Relaxed structures: Be4SO3

Biaxial strain was applied to Be4SO3 in the (001) plane. Positive strain is tensile. Indices refer to the conventional cell of the ordered crystal (Amm2). The atoms and the rest of the lattice relaxed, so that the only stress is the imposed one.

Be4SO3 (Amm2), relaxed in r2SCAN (our DFT code):
{"group": "Amm2", "cell": {"a": 2.895, "b": 6.686, "c": 7.347}, "sites": [["Be", "2b", 0.5, 0, 0.3678], ["Be", "2b", 0.5, 0, 0.6771], ["Be", "4d", 0, 0.1906, 0.9749], ["O", "2a", 0, 0, 0.803], ["O", "4e", 0.5, 0.1853, 0.5042], ["S", "2a", 0, 0, 0.1938]]}

Be4SO3 (Amm2), relaxed in optB86b-vdW (VASP):
{"group": "Amm2", "cell": {"a": 2.909, "b": 6.709, "c": 7.377}, "sites": [["Be", "2b", 0.5, 0, 0.367], ["Be", "2b", 0.5, 0, 0.6775], ["Be", "4d", 0, 0.1907, 0.9747], ["O", "2a", 0, 0, 0.8032], ["O", "4e", 0.5, 0.1857, 0.5046], ["S", "2a", 0, 0, 0.1937]]}

Be4SO3 (Amm2), relaxed in r2SCAN+D3(BJ) (our DFT code):
{"group": "Amm2", "cell": {"a": 2.886, "b": 6.646, "c": 7.319}, "sites": [["Be", "2b", 0.5, 0, 0.3679], ["Be", "2b", 0.5, 0, 0.6769], ["Be", "4d", 0, 0.1904, 0.9744], ["O", "2a", 0, 0, 0.803], ["O", "4e", 0.5, 0.1857, 0.5046], ["S", "2a", 0, 0, 0.1942]]}

Be4SO3 (Amm2), -2% biaxial strain in the (001) plane, relaxed in r2SCAN (our DFT code):
{"group": "Amm2", "cell": {"a": 2.837, "b": 6.552, "c": 7.428}, "sites": [["Be", "2b", 0.5, 0, 0.3679], ["Be", "2b", 0.5, 0, 0.6767], ["Be", "4d", 0, 0.1888, 0.9742], ["O", "2a", 0, 0, 0.8037], ["O", "4e", 0.5, 0.1861, 0.5044], ["S", "2a", 0, 0, 0.1945]]}

Be4SO3 (Amm2), -2% biaxial strain in the (001) plane, relaxed in PBEsol (our DFT code):
{"group": "Amm2", "cell": {"a": 2.837, "b": 6.525, "c": 7.421}, "sites": [["Be", "2b", 0.5, 0, 0.3679], ["Be", "2b", 0.5, 0, 0.6765], ["Be", "4d", 0, 0.1887, 0.973], ["O", "2a", 0, 0, 0.8039], ["O", "4e", 0.5, 0.1867, 0.5055], ["S", "2a", 0, 0, 0.1946]]}

Be4SO3 (Amm2), -2% biaxial strain in the (001) plane, relaxed in optB86b-vdW (VASP):
{"group": "Amm2", "cell": {"a": 2.85, "b": 6.575, "c": 7.461}, "sites": [["Be", "2b", 0.5, 0, 0.3671], ["Be", "2b", 0.5, 0, 0.677], ["Be", "4d", 0, 0.1888, 0.974], ["O", "2a", 0, 0, 0.8038], ["O", "4e", 0.5, 0.1864, 0.5048], ["S", "2a", 0, 0, 0.1943]]}

Be4SO3 (Amm2), -2% biaxial strain in the (001) plane, relaxed in r2SCAN+D3(BJ) (our DFT code):
{"group": "Amm2", "cell": {"a": 2.828, "b": 6.514, "c": 7.399}, "sites": [["Be", "2b", 0.5, 0, 0.368], ["Be", "2b", 0.5, 0, 0.6765], ["Be", "4d", 0, 0.1885, 0.9738], ["O", "2a", 0, 0, 0.8036], ["O", "4e", 0.5, 0.1865, 0.5048], ["S", "2a", 0, 0, 0.1948]]}

Be4SO3 (Amm2), -1% biaxial strain in the (001) plane, relaxed in r2SCAN (our DFT code):
{"group": "Amm2", "cell": {"a": 2.866, "b": 6.619, "c": 7.387}, "sites": [["Be", "2b", 0.5, 0, 0.3678], ["Be", "2b", 0.5, 0, 0.6769], ["Be", "4d", 0, 0.1897, 0.9746], ["O", "2a", 0, 0, 0.8034], ["O", "4e", 0.5, 0.1857, 0.5043], ["S", "2a", 0, 0, 0.1941]]}

Be4SO3 (Amm2), -1% biaxial strain in the (001) plane, relaxed in PBEsol (our DFT code):
{"group": "Amm2", "cell": {"a": 2.865, "b": 6.592, "c": 7.378}, "sites": [["Be", "2b", 0.5, 0, 0.3679], ["Be", "2b", 0.5, 0, 0.6768], ["Be", "4d", 0, 0.1897, 0.9733], ["O", "2a", 0, 0, 0.8036], ["O", "4e", 0.5, 0.1863, 0.5054], ["S", "2a", 0, 0, 0.1944]]}

Be4SO3 (Amm2), -1% biaxial strain in the (001) plane, relaxed in optB86b-vdW (VASP):
{"group": "Amm2", "cell": {"a": 2.879, "b": 6.642, "c": 7.419}, "sites": [["Be", "2b", 0.5, 0, 0.3671], ["Be", "2b", 0.5, 0, 0.6773], ["Be", "4d", 0, 0.1898, 0.9743], ["O", "2a", 0, 0, 0.8035], ["O", "4e", 0.5, 0.1861, 0.5047], ["S", "2a", 0, 0, 0.194]]}

Be4SO3 (Amm2), -1% biaxial strain in the (001) plane, relaxed in r2SCAN+D3(BJ) (our DFT code):
{"group": "Amm2", "cell": {"a": 2.856, "b": 6.58, "c": 7.359}, "sites": [["Be", "2b", 0.5, 0, 0.368], ["Be", "2b", 0.5, 0, 0.6767], ["Be", "4d", 0, 0.1895, 0.9741], ["O", "2a", 0, 0, 0.8033], ["O", "4e", 0.5, 0.1861, 0.5047], ["S", "2a", 0, 0, 0.1945]]}

Be4SO3 (Amm2), +1% biaxial strain in the (001) plane, relaxed in r2SCAN (our DFT code):
{"group": "Amm2", "cell": {"a": 2.924, "b": 6.752, "c": 7.308}, "sites": [["Be", "2b", 0.5, 0, 0.3677], ["Be", "2b", 0.5, 0, 0.6773], ["Be", "4d", 0, 0.1915, 0.9752], ["O", "2a", 0, 0, 0.8026], ["O", "4e", 0.5, 0.1849, 0.5042], ["S", "2a", 0, 0, 0.1936]]}

Be4SO3 (Amm2), +1% biaxial strain in the (001) plane, relaxed in PBEsol (our DFT code):
{"group": "Amm2", "cell": {"a": 2.923, "b": 6.725, "c": 7.294}, "sites": [["Be", "2b", 0.5, 0, 0.3677], ["Be", "2b", 0.5, 0, 0.6772], ["Be", "4d", 0, 0.1915, 0.9739], ["O", "2a", 0, 0, 0.8031], ["O", "4e", 0.5, 0.1856, 0.5052], ["S", "2a", 0, 0, 0.1938]]}

Be4SO3 (Amm2), +1% biaxial strain in the (001) plane, relaxed in optB86b-vdW (VASP):
{"group": "Amm2", "cell": {"a": 2.938, "b": 6.777, "c": 7.336}, "sites": [["Be", "2b", 0.5, 0, 0.3669], ["Be", "2b", 0.5, 0, 0.6778], ["Be", "4d", 0, 0.1916, 0.975], ["O", "2a", 0, 0, 0.8029], ["O", "4e", 0.5, 0.1853, 0.5045], ["S", "2a", 0, 0, 0.1935]]}

Be4SO3 (Amm2), +1% biaxial strain in the (001) plane, relaxed in r2SCAN+D3(BJ) (our DFT code):
{"group": "Amm2", "cell": {"a": 2.914, "b": 6.713, "c": 7.279}, "sites": [["Be", "2b", 0.5, 0, 0.3678], ["Be", "2b", 0.5, 0, 0.6772], ["Be", "4d", 0, 0.1912, 0.9747], ["O", "2a", 0, 0, 0.8026], ["O", "4e", 0.5, 0.1853, 0.5046], ["S", "2a", 0, 0, 0.1939]]}

Be4SO3 (Amm2), +2% biaxial strain in the (001) plane, relaxed in r2SCAN (our DFT code):
{"group": "Amm2", "cell": {"a": 2.953, "b": 6.819, "c": 7.27}, "sites": [["Be", "2b", 0.5, 0, 0.3676], ["Be", "2b", 0.5, 0, 0.6775], ["Be", "4d", 0, 0.1923, 0.9755], ["O", "2a", 0, 0, 0.8022], ["O", "4e", 0.5, 0.1844, 0.5042], ["S", "2a", 0, 0, 0.1933]]}

Be4SO3 (Amm2), +2% biaxial strain in the (001) plane, relaxed in PBEsol (our DFT code):
{"group": "Amm2", "cell": {"a": 2.952, "b": 6.791, "c": 7.253}, "sites": [["Be", "2b", 0.5, 0, 0.3676], ["Be", "2b", 0.5, 0, 0.6775], ["Be", "4d", 0, 0.1924, 0.9742], ["O", "2a", 0, 0, 0.8027], ["O", "4e", 0.5, 0.1851, 0.5051], ["S", "2a", 0, 0, 0.1935]]}

Be4SO3 (Amm2), +2% biaxial strain in the (001) plane, relaxed in optB86b-vdW (VASP):
{"group": "Amm2", "cell": {"a": 2.967, "b": 6.844, "c": 7.296}, "sites": [["Be", "2b", 0.5, 0, 0.3668], ["Be", "2b", 0.5, 0, 0.6781], ["Be", "4d", 0, 0.1925, 0.9753], ["O", "2a", 0, 0, 0.8025], ["O", "4e", 0.5, 0.1849, 0.5045], ["S", "2a", 0, 0, 0.1932]]}

Be4SO3 (Amm2), +2% biaxial strain in the (001) plane, relaxed in r2SCAN+D3(BJ) (our DFT code):
{"group": "Amm2", "cell": {"a": 2.943, "b": 6.78, "c": 7.24}, "sites": [["Be", "2b", 0.5, 0, 0.3677], ["Be", "2b", 0.5, 0, 0.6774], ["Be", "4d", 0, 0.1921, 0.975], ["O", "2a", 0, 0, 0.8022], ["O", "4e", 0.5, 0.1849, 0.5045], ["S", "2a", 0, 0, 0.1936]]}

Be4SO3 (Amm2), +2% biaxial strain in the (001) plane, other dimensions held, relaxed in r2SCAN (our DFT code):
{"group": "Amm2", "cell": {"a": 2.953, "b": 6.819, "c": 7.348}, "sites": [["Be", "2b", 0.5, 0, 0.3674], ["Be", "2b", 0.5, 0, 0.6774], ["Be", "4d", 0, 0.192, 0.976], ["O", "2a", 0, 0, 0.8026], ["O", "4e", 0.5, 0.1842, 0.5037], ["S", "2a", 0, 0, 0.1933]]}

Be4SO3 (Amm2), +2% biaxial strain in the (001) plane, other dimensions held, relaxed in PBEsol (our DFT code):
{"group": "Amm2", "cell": {"a": 2.952, "b": 6.791, "c": 7.336}, "sites": [["Be", "2b", 0.5, 0, 0.3674], ["Be", "2b", 0.5, 0, 0.6773], ["Be", "4d", 0, 0.1919, 0.9747], ["O", "2a", 0, 0, 0.8032], ["O", "4e", 0.5, 0.1849, 0.5046], ["S", "2a", 0, 0, 0.1935]]}

Be4SO3 (Amm2), +2% biaxial strain in the (001) plane, other dimensions held, relaxed in optB86b-vdW (VASP):
{"group": "Amm2", "cell": {"a": 2.967, "b": 6.844, "c": 7.377}, "sites": [["Be", "2b", 0.5, 0, 0.3666], ["Be", "2b", 0.5, 0, 0.678], ["Be", "4d", 0, 0.1921, 0.9757], ["O", "2a", 0, 0, 0.8029], ["O", "4e", 0.5, 0.1846, 0.5039], ["S", "2a", 0, 0, 0.1932]]}

Be4SO3 (Amm2), +2% biaxial strain in the (001) plane, other dimensions held, relaxed in r2SCAN+D3(BJ) (our DFT code):
{"group": "Amm2", "cell": {"a": 2.943, "b": 6.78, "c": 7.318}, "sites": [["Be", "2b", 0.5, 0, 0.3676], ["Be", "2b", 0.5, 0, 0.6773], ["Be", "4d", 0, 0.1917, 0.9754], ["O", "2a", 0, 0, 0.8026], ["O", "4e", 0.5, 0.1847, 0.504], ["S", "2a", 0, 0, 0.1936]]}
